Crystal record: Mg3ZnAl (C2/m)

The starting structure is a calculated one from the Alexandria database (agm005871283).

Method
The geometry is from r2SCAN (our DFT code, 500 eV cutoff) under symmetry constraints. Values from PBEsol (our DFT code) and the machine-learned potential PET-OMat-S follow a separate relaxation.

Computing times, on virtual CPUs of a shared AMD EPYC server
Method | k-points | One run
r2SCAN (our DFT code) | 8×8×4 | 66 s on 1 CPU
r2SCAN (VASP) | 8×8×4 | not given
PBEsol (our DFT code) | 8×8×4 | 44 s on 1 CPU
r2SCAN (our DFT code, second run) | 8×8×4 | 48 s on 1 CPU
OFR2 (VASP) | 8×8×4 | not given
HSE06 (our DFT code) | 8×8×4 | 56 s on 8 CPUs
PET-OMat-S | n/a | under 1 s on 1 CPU
One run is the wall time to compute the 10-atom cell from scratch, at fixed geometry with those k-points, plus any analysis of its bands, orbitals and charges, which differs between methods.

The density of states is a broadened average over interpolated bands, and can be 20% or more from the value at the Fermi level itself.

Structure
The crystal is monoclinic (C2/m). Its primitive cell in extended XYZ format, in Å:
10
Lattice="5.2126 -2.2676 0.0037 5.2126 2.2676 0.0037 -0.5697 0 8.4208" pbc="T T T"
Mg 0.703 0 2.917
Mg 9.153 0 5.511
Mg 0.905 0 7.78
Mg 8.951 0 0.648
Mg 3.889 0 2.978
Mg 5.967 0 5.451
Al 3.84 0 7.346
Al 6.016 0 1.082
Zn 2.26 0 5.215
Zn 7.595 0 3.213

Properties
Formation energy (eV/atom): r2SCAN gives 0.018, PBEsol gives 0.019, PET-OMat-S gives 0.013
Volume per atom (Å³): r2SCAN gives 19.91, PBEsol gives 19.80, PET-OMat-S gives 20.32
Bulk modulus (GPa): PET-OMat-S gives 44
Density of states at E_F (states/eV per atom): r2SCAN gives 0.30, PBEsol gives 0.33
Highest phonon at Γ (cm⁻¹): PBEsol gives 305, PET-OMat-S gives 310

It has no band gap in r2SCAN. It has none in HSE06 either.

Stability
At 0 K, PET-OMat-S finds a vibration that is very soft or unstable.